Relaxed structures: Ti2VCN2

In Ti2VCN2, every Ti atom was replaced by Zr or Nb. Each began in the structure of Ti2VCN2, and the atoms and the lattice relaxed within its symmetry.

Zr2VCN2 (I4mm), held on the lattice of Ti2VCN2, relaxed in PBEsol:
{"group": "I4mm", "cell": {"a": 2.959, "c": 12.586}, "sites": [["C", "2a", 0, 0, 0.1595], ["N", "2a", 0, 0, 0.4989], ["N", "2a", 0, 0, 0.8414], ["V", "2a", 0, 0, 0.0037], ["Zr", "2a", 0, 0, 0.3343], ["Zr", "2a", 0, 0, 0.6622]]}
